Relaxed structures: PbS

In PbS, one Pb atom in 16 was replaced by Si, Re or Ir. All runs used one cell of 32 atoms, in which the atoms and the lattice relaxed.

Si substituting for Pb in PbS (Fm-3m), 1 in 16, relaxed in PBEsol (VASP):
{"group": "R3m", "cell": {"a": 16.661, "c": 10.187}, "sites": [["Pb", "9b", 0.084, 0.1681, 0.4109], ["Pb", "9b", 0.1653, 0.0827, 0.0781], ["Pb", "9b", 0.1674, 0.3348, 0.0797], ["Pb", "18c", 0.0019, 0.2489, 0.7508], ["S", "3a", 0, 0, 0.2504], ["S", "9b", 0.0884, 0.1769, 0.9253], ["S", "9b", 0.1427, 0.0713, 0.6017], ["S", "9b", 0.1667, 0.3334, 0.5836], ["S", "18c", 0.0845, 0.4155, 0.9178], ["Si", "3a", 0, 0, 0.715]]}

Si substituting for Pb in PbS (Fm-3m), 1 in 16, relaxed in r2SCAN (VASP):
{"group": "R3m", "cell": {"a": 16.904, "c": 10.302}, "sites": [["Pb", "9b", 0.084, 0.168, 0.5351], ["Pb", "9b", 0.1657, 0.0828, 0.2033], ["Pb", "9b", 0.1682, 0.3365, 0.2045], ["Pb", "18c", 0.0032, 0.2493, 0.8773], ["S", "3a", 0, 0, 0.3754], ["S", "9b", 0.0914, 0.1828, 0.0521], ["S", "9b", 0.1402, 0.0701, 0.7265], ["S", "9b", 0.1667, 0.3335, 0.7091], ["S", "18c", 0.0861, 0.4158, 0.0414], ["Si", "3a", 0, 0, 0.835]]}

Re substituting for Pb in PbS (Fm-3m), 1 in 16, spin-polarized, relaxed in PBEsol (VASP):
{"group": "Im-3m", "cell": {"a": 11.717}, "sites": [["Pb", "6b", 0, 0, 0.5], ["Pb", "24h", 0, 0.2484, 0.2484], ["Re", "2a", 0, 0, 0], ["S", "8c", 0.25, 0.25, 0.25], ["S", "12d", 0, 0.25, 0.5], ["S", "12e", 0, 0, 0.2096]]}

Re substituting for Pb in PbS (Fm-3m), 1 in 16, spin-polarized, relaxed in r2SCAN (VASP) (doubtful):
{"group": "Im-3m", "cell": {"a": 11.875}, "sites": [["Pb", "6b", 0, 0, 0.5], ["Pb", "24h", 0, 0.2484, 0.2484], ["Re", "2a", 0, 0, 0], ["S", "8c", 0.25, 0.25, 0.25], ["S", "12d", 0, 0.25, 0.5], ["S", "12e", 0, 0, 0.2108]]}

Ir substituting for Pb in PbS (Fm-3m), 1 in 16, spin-polarized, relaxed in PBEsol (VASP):
{"group": "Im-3m", "cell": {"a": 11.704}, "sites": [["Ir", "2a", 0, 0, 0], ["Pb", "6b", 0, 0, 0.5], ["Pb", "24h", 0, 0.2474, 0.2474], ["S", "8c", 0.25, 0.25, 0.25], ["S", "12d", 0, 0.25, 0.5], ["S", "12e", 0, 0, 0.2087]]}

Ir substituting for Pb in PbS (Fm-3m), 1 in 16, spin-polarized, relaxed in r2SCAN (VASP):
{"group": "Im-3m", "cell": {"a": 11.841}, "sites": [["Ir", "2a", 0, 0, 0], ["Pb", "6b", 0, 0, 0.5], ["Pb", "24h", 0, 0.2469, 0.2469], ["S", "8c", 0.25, 0.25, 0.25], ["S", "12d", 0, 0.25, 0.5], ["S", "12e", 0, 0, 0.2101]]}
